Relaxed structures: CoPt

A uniaxial stress strained CoPt along [001]. Positive strain is tensile. The atoms and the rest of the lattice relaxed, so that the only stress is the imposed one.

CoPt (P4/mmm), spin-polarized, relaxed in revTPSS (VASP):
{"group": "P4/mmm", "cell": {"a": 2.655, "c": 3.69}, "sites": [["Co", "1a", 0, 0, 0], ["Pt", "1d", 0.5, 0.5, 0.5]]}

CoPt (P4/mmm), spin-polarized, relaxed in TM (VASP):
{"group": "P4/mmm", "cell": {"a": 2.657, "c": 3.699}, "sites": [["Co", "1a", 0, 0, 0], ["Pt", "1d", 0.5, 0.5, 0.5]]}

CoPt (P4/mmm), -2% uniaxial strain along [001], spin-polarized, relaxed in r2SCAN (our DFT code):
{"group": "P4/mmm", "cell": {"a": 2.691, "c": 3.656}, "sites": [["Co", "1a", 0, 0, 0], ["Pt", "1d", 0.5, 0.5, 0.5]]}

CoPt (P4/mmm), -2% uniaxial strain along [001], spin-polarized, relaxed in PBEsol (our DFT code):
{"group": "P4/mmm", "cell": {"a": 2.675, "c": 3.593}, "sites": [["Co", "1a", 0, 0, 0], ["Pt", "1d", 0.5, 0.5, 0.5]]}

CoPt (P4/mmm), -2% uniaxial strain along [001], spin-polarized, relaxed in optB88-vdW (VASP):
{"group": "P4/mmm", "cell": {"a": 2.713, "c": 3.642}, "sites": [["Co", "1a", 0, 0, 0], ["Pt", "1d", 0.5, 0.5, 0.5]]}

CoPt (P4/mmm), -2% uniaxial strain along [001], spin-polarized, relaxed in revTPSS (VASP):
{"group": "P4/mmm", "cell": {"a": 2.672, "c": 3.617}, "sites": [["Co", "1a", 0, 0, 0], ["Pt", "1d", 0.5, 0.5, 0.5]]}

CoPt (P4/mmm), -2% uniaxial strain along [001], spin-polarized, relaxed in TM (VASP):
{"group": "P4/mmm", "cell": {"a": 2.673, "c": 3.625}, "sites": [["Co", "1a", 0, 0, 0], ["Pt", "1d", 0.5, 0.5, 0.5]]}

CoPt (P4/mmm), -1% uniaxial strain along [001], spin-polarized, relaxed in r2SCAN (our DFT code):
{"group": "P4/mmm", "cell": {"a": 2.682, "c": 3.693}, "sites": [["Co", "1a", 0, 0, 0], ["Pt", "1d", 0.5, 0.5, 0.5]]}

CoPt (P4/mmm), -1% uniaxial strain along [001], spin-polarized, relaxed in PBEsol (our DFT code):
{"group": "P4/mmm", "cell": {"a": 2.666, "c": 3.63}, "sites": [["Co", "1a", 0, 0, 0], ["Pt", "1d", 0.5, 0.5, 0.5]]}

CoPt (P4/mmm), -1% uniaxial strain along [001], spin-polarized, relaxed in optB88-vdW (VASP):
{"group": "P4/mmm", "cell": {"a": 2.704, "c": 3.679}, "sites": [["Co", "1a", 0, 0, 0], ["Pt", "1d", 0.5, 0.5, 0.5]]}

CoPt (P4/mmm), -1% uniaxial strain along [001], spin-polarized, relaxed in revTPSS (VASP):
{"group": "P4/mmm", "cell": {"a": 2.663, "c": 3.654}, "sites": [["Co", "1a", 0, 0, 0], ["Pt", "1d", 0.5, 0.5, 0.5]]}

CoPt (P4/mmm), -1% uniaxial strain along [001], spin-polarized, relaxed in TM (VASP):
{"group": "P4/mmm", "cell": {"a": 2.664, "c": 3.662}, "sites": [["Co", "1a", 0, 0, 0], ["Pt", "1d", 0.5, 0.5, 0.5]]}

CoPt (P4/mmm), +1% uniaxial strain along [001], spin-polarized, relaxed in r2SCAN (our DFT code):
{"group": "P4/mmm", "cell": {"a": 2.666, "c": 3.768}, "sites": [["Co", "1a", 0, 0, 0], ["Pt", "1d", 0.5, 0.5, 0.5]]}

CoPt (P4/mmm), +1% uniaxial strain along [001], spin-polarized, relaxed in revTPSS (VASP):
{"group": "P4/mmm", "cell": {"a": 2.647, "c": 3.728}, "sites": [["Co", "1a", 0, 0, 0], ["Pt", "1d", 0.5, 0.5, 0.5]]}

CoPt (P4/mmm), +1% uniaxial strain along [001], spin-polarized, relaxed in TM (VASP):
{"group": "P4/mmm", "cell": {"a": 2.649, "c": 3.736}, "sites": [["Co", "1a", 0, 0, 0], ["Pt", "1d", 0.5, 0.5, 0.5]]}

CoPt (P4/mmm), +2% uniaxial strain along [001], spin-polarized, relaxed in r2SCAN (our DFT code):
{"group": "P4/mmm", "cell": {"a": 2.659, "c": 3.805}, "sites": [["Co", "1a", 0, 0, 0], ["Pt", "1d", 0.5, 0.5, 0.5]]}

CoPt (P4/mmm), +2% uniaxial strain along [001], spin-polarized, relaxed in PBEsol (our DFT code):
{"group": "P4/mmm", "cell": {"a": 2.642, "c": 3.74}, "sites": [["Co", "1a", 0, 0, 0], ["Pt", "1d", 0.5, 0.5, 0.5]]}

CoPt (P4/mmm), +2% uniaxial strain along [001], spin-polarized, relaxed in optB88-vdW (VASP):
{"group": "P4/mmm", "cell": {"a": 2.679, "c": 3.79}, "sites": [["Co", "1a", 0, 0, 0], ["Pt", "1d", 0.5, 0.5, 0.5]]}

CoPt (P4/mmm), +2% uniaxial strain along [001], spin-polarized, relaxed in revTPSS (VASP):
{"group": "P4/mmm", "cell": {"a": 2.64, "c": 3.765}, "sites": [["Co", "1a", 0, 0, 0], ["Pt", "1d", 0.5, 0.5, 0.5]]}

CoPt (P4/mmm), +2% uniaxial strain along [001], spin-polarized, relaxed in TM (VASP):
{"group": "P4/mmm", "cell": {"a": 2.642, "c": 3.773}, "sites": [["Co", "1a", 0, 0, 0], ["Pt", "1d", 0.5, 0.5, 0.5]]}

CoPt (P4/mmm), +2% uniaxial strain along [001], other dimensions held, spin-polarized, relaxed in r2SCAN (our DFT code):
{"group": "P4/mmm", "cell": {"a": 2.674, "c": 3.805}, "sites": [["Co", "1a", 0, 0, 0], ["Pt", "1d", 0.5, 0.5, 0.5]]}

CoPt (P4/mmm), +2% uniaxial strain along [001], other dimensions held, spin-polarized, relaxed in PBEsol (our DFT code):
{"group": "P4/mmm", "cell": {"a": 2.658, "c": 3.74}, "sites": [["Co", "1a", 0, 0, 0], ["Pt", "1d", 0.5, 0.5, 0.5]]}

CoPt (P4/mmm), +2% uniaxial strain along [001], other dimensions held, spin-polarized, relaxed in optB88-vdW (VASP):
{"group": "P4/mmm", "cell": {"a": 2.695, "c": 3.79}, "sites": [["Co", "1a", 0, 0, 0], ["Pt", "1d", 0.5, 0.5, 0.5]]}

CoPt (P4/mmm), +2% uniaxial strain along [001], other dimensions held, spin-polarized, relaxed in revTPSS (VASP):
{"group": "P4/mmm", "cell": {"a": 2.655, "c": 3.765}, "sites": [["Co", "1a", 0, 0, 0], ["Pt", "1d", 0.5, 0.5, 0.5]]}

CoPt (P4/mmm), +2% uniaxial strain along [001], other dimensions held, spin-polarized, relaxed in TM (VASP):
{"group": "P4/mmm", "cell": {"a": 2.657, "c": 3.773}, "sites": [["Co", "1a", 0, 0, 0], ["Pt", "1d", 0.5, 0.5, 0.5]]}
